Relaxed structures: BiOBr

In a sheet of BiOBr, a fraction x of the Bi atoms was replaced by Sb. Every composition used one cell of 12 atoms with 4 of these sites, and the atoms and the in-plane lattice relaxed.

A sheet of BiOBr, relaxed in r2SCAN (our DFT code):
12
Lattice="3.9153 3.9153 0 -3.9153 3.9153 0 0 0 18.7049" pbc="T T F"
Br -1.958 3.915 6.503
Br 1.958 3.915 6.503
Bi 0 1.958 8.102
Bi 0 5.873 8.102
O 0 0 9.352
O -1.958 1.958 9.352
O 1.958 1.958 9.352
O 0 3.915 9.352
Bi -1.958 3.915 10.603
Bi 1.958 3.915 10.603
Br 0 1.958 12.202
Br 0 5.873 12.202

A sheet of BiOBr, relaxed in LDA (CP2K):
12
Lattice="3.8853 3.8853 0 -3.8853 3.8853 0 0 0 18.7049" pbc="T T F"
Br -1.943 3.885 6.53
Br 1.943 3.885 6.53
Bi 0 1.943 8.09
Bi 0 5.828 8.09
O 0 0 9.352
O -1.943 1.943 9.352
O 1.943 1.943 9.352
O 0 3.885 9.352
Bi -1.943 3.885 10.615
Bi 1.943 3.885 10.615
Br 0 1.943 12.175
Br 0 5.828 12.175

A sheet of Bi3SbO4Br4, relaxed in r2SCAN (our DFT code):
12
Lattice="3.8838 3.8838 0 -3.8838 3.8838 0 0 0 18.7442" pbc="T T F"
Br -1.942 3.884 6.532
Br 1.942 3.884 6.532
Bi 0 5.826 8.009
Sb 0 1.942 8.254
O 0 0.041 9.358
O -1.901 1.942 9.358
O 1.901 1.942 9.358
O 0 3.843 9.358
Bi -1.942 3.884 10.619
Bi 1.942 3.884 10.619
Br 0 5.826 12.207
Br 0 1.942 12.261

A sheet of Bi3SbO4Br4, relaxed in PBEsol (our DFT code):
12
Lattice="3.8623 3.8623 0 -3.8623 3.8623 0 0 0 18.7442" pbc="T T F"
Br -1.931 3.862 6.561
Br 1.931 3.862 6.561
Bi 0 5.793 8.022
Sb 0 1.931 8.226
O 0 0.035 9.356
O -1.896 1.931 9.356
O 1.896 1.931 9.356
O 0 3.828 9.356
Bi -1.931 3.862 10.625
Bi 1.931 3.862 10.625
Br 0 1.931 12.232
Br 0 5.793 12.186

A sheet of BiSbO2Br2, relaxed in r2SCAN (our DFT code):
12
Lattice="3.8586 3.8586 0 -3.8453 3.8453 0 0 0 18.6667" pbc="T T F"
Br -1.919 3.849 6.455
Br 1.933 3.855 6.506
Bi 0.01 5.778 7.97
Sb 0.003 1.926 8.222
O 0.038 0.038 9.333
O 1.891 1.891 9.333
O -1.885 1.961 9.333
O -0.031 3.814 9.333
Sb -1.919 3.849 10.444
Bi 1.933 3.855 10.697
Br 0.003 1.926 12.211
Br 0.01 5.778 12.161

A sheet of BiSbO2Br2, relaxed in PBEsol (our DFT code):
12
Lattice="3.8374 3.8374 0 -3.8283 3.8283 0 0 0 18.6667" pbc="T T F"
Br -1.912 3.831 6.491
Br 1.921 3.835 6.535
Bi 0.007 5.749 7.986
Sb 0.002 1.916 8.196
O 0.032 0.032 9.333
O -1.882 1.946 9.333
O 1.886 1.886 9.333
O -0.028 3.8 9.333
Sb -1.912 3.831 10.471
Bi 1.921 3.835 10.681
Br 0.007 5.749 12.132
Br 0.002 1.916 12.175

A sheet of BiSbO2Br2, relaxed in LDA (CP2K):
12
Lattice="3.833 3.833 0 -3.8254 3.8254 0 0 0 18.6667" pbc="T T F"
Br -1.911 3.827 6.499
Br 1.918 3.831 6.539
Bi 0.006 5.744 7.996
Sb 0.002 1.915 8.175
O 0.031 0.031 9.333
O -1.882 1.943 9.333
O 1.886 1.886 9.333
O -0.027 3.798 9.333
Sb -1.911 3.827 10.492
Bi 1.918 3.831 10.67
Br 0.006 5.744 12.127
Br 0.002 1.915 12.168

A sheet of BiSb3O4Br4, relaxed in r2SCAN (our DFT code):
12
Lattice="3.8287 3.8287 0 -3.8287 3.8287 0 0 0 18.5892" pbc="T T F"
Br -1.914 3.829 6.464
Br 1.914 3.829 6.521
Sb 0 1.914 8.069
Sb 0 5.743 8.069
O -1.914 1.951 9.272
O -3.792 3.829 9.272
O -0.036 3.829 9.272
O -1.914 5.707 9.272
Sb -1.914 3.829 10.388
Bi 1.914 3.829 10.647
Br 0 1.914 12.145
Br 0 5.743 12.145

A sheet of BiSb3O4Br4, relaxed in PBEsol (our DFT code):
12
Lattice="3.8094 3.8094 0 -3.8094 3.8094 0 0 0 18.5892" pbc="T T F"
Br -1.905 3.809 6.497
Br 1.905 3.809 6.545
Sb 0 1.905 8.062
Sb 0 5.714 8.062
O -1.905 1.935 9.273
O -3.779 3.809 9.273
O -0.031 3.809 9.273
O -1.905 5.683 9.273
Sb -1.905 3.809 10.416
Bi 1.905 3.809 10.632
Br 0 1.905 12.115
Br 0 5.714 12.115

A sheet of SbOBr, relaxed in r2SCAN (our DFT code):
12
Lattice="3.8062 3.8062 0 -3.8062 3.8062 0 0 0 18.5117" pbc="T T F"
Br -1.903 3.806 6.459
Br 1.903 3.806 6.459
Sb 0 1.903 8.045
Sb 0 5.709 8.045
O 0 0 9.256
O -1.903 1.903 9.256
O 1.903 1.903 9.256
O 0 3.806 9.256
Sb -1.903 3.806 10.466
Sb 1.903 3.806 10.466
Br 0 1.903 12.053
Br 0 5.709 12.053

A sheet of SbOBr, relaxed in PBEsol (our DFT code):
12
Lattice="3.7867 3.7867 0 -3.7867 3.7867 0 0 0 18.5117" pbc="T T F"
Br -1.893 3.787 6.485
Br 1.893 3.787 6.485
Sb 0 1.893 8.037
Sb 0 5.68 8.037
O 0 0 9.256
O -1.893 1.893 9.256
O 1.893 1.893 9.256
O 0 3.787 9.256
Sb -1.893 3.787 10.474
Sb 1.893 3.787 10.474
Br 0 1.893 12.027
Br 0 5.68 12.027

A sheet of SbOBr, relaxed in LDA (CP2K):
12
Lattice="3.7839 3.7839 0 -3.7839 3.7839 0 0 0 18.5117" pbc="T T F"
Br -1.892 3.784 6.486
Br 1.892 3.784 6.486
Sb 0 1.892 8.029
Sb 0 5.676 8.029
O 0 0 9.256
O -1.892 1.892 9.256
O 1.892 1.892 9.256
O 0 3.784 9.256
Sb -1.892 3.784 10.483
Sb 1.892 3.784 10.483
Br 0 1.892 12.026
Br 0 5.676 12.026
